Crystal record: Zn4NiMnGa2 (P4/mmm)

This crystal was modelled from Pd4NiCuGa2 (P4/mmm) by replacing Pd by Zn, then replacing Cu by Mn.

Method
The geometry is from r2SCAN (our DFT code, 500 eV cutoff) under symmetry constraints. Single-point runs followed with the hybrid HSE06 (our DFT code) and PBEsol+SOC (VASP). Values from PBEsol (our DFT code) follow a separate relaxation.

Computing times, on virtual CPUs of a shared AMD EPYC server
Method | k-points | One run
r2SCAN (our DFT code) | 9×9×8 | 2.4 min on 1 CPU
r2SCAN (VASP) | 9×9×8 | not given
PBEsol (our DFT code) | 9×9×8 | 83 s on 1 CPU
PBEsol+SOC (VASP) | 9×9×8 | not given
MGGAC (VASP) | 9×9×8 | not given
r2SCAN (our DFT code, second run) | 9×9×8 | 86 s on 1 CPU
HISS (our DFT code) | 7×7×7 | 2.4 min on 12 CPUs
HSE06 (our DFT code) | 7×7×7 | 2.2 min on 12 CPUs
One run is the wall time to compute the 8-atom cell from scratch, at fixed geometry with those k-points, plus any analysis of its bands, orbitals and charges, which differs between methods.

A machine-learned potential finds that this structure, once disturbed, distorts and gains at least 103 meV per atom. r2SCAN tends to overstate a metal's moments. The formation energy's elemental references include antiferromagnetic fcc Mn. HSE06 tends to make a metal's bands too wide and its moments too large, so a GGA is often nearer to measurement. The density of states is a broadened average over interpolated bands, and can be 20% or more from the value at the Fermi level itself. Bulk Zn4NiMnGa2 was computed with parallel spins. At its relaxed geometry under PBEsol, the lower of two antiparallel starts ends about 45 meV per magnetic atom lower, so the moment, gap and stability given are not the ground state's.

Properties
Property | r2SCAN | HSE06 | PBEsol | PBEsol+SOC
Formation energy (eV/atom) | 0.027 | n/a | 0.058 | n/a
Spin moment per atom (μB) | 0.51 | 0.57 | 0.43 | 0.45
Volume per atom (Å³) | 14.17 | n/a | 13.71 | n/a
Density of states at E_F (states/eV per atom) | 0.41 | 0.29 | 0.53 | 0.53
Highest phonon at Γ (cm⁻¹) | n/a | n/a | 227 | n/a

It has no band gap in r2SCAN. It has none in HISS or HSE06 either.

Stability
At 0 K, PBEsol finds it unstable against strain. In r2SCAN it is unstable against its elements.

Structure
The crystal is tetragonal, P4/mmm (No. 123), with a = 4.608 Å, c = 5.340 Å. Its sites are Ni 1a (0, 0, 0); Mn 1d (1/2, 1/2, 1/2); Ga 1b (0, 0, 1/2), 1c (1/2, 1/2, 0); Zn 4i (0, 1/2, 0.241).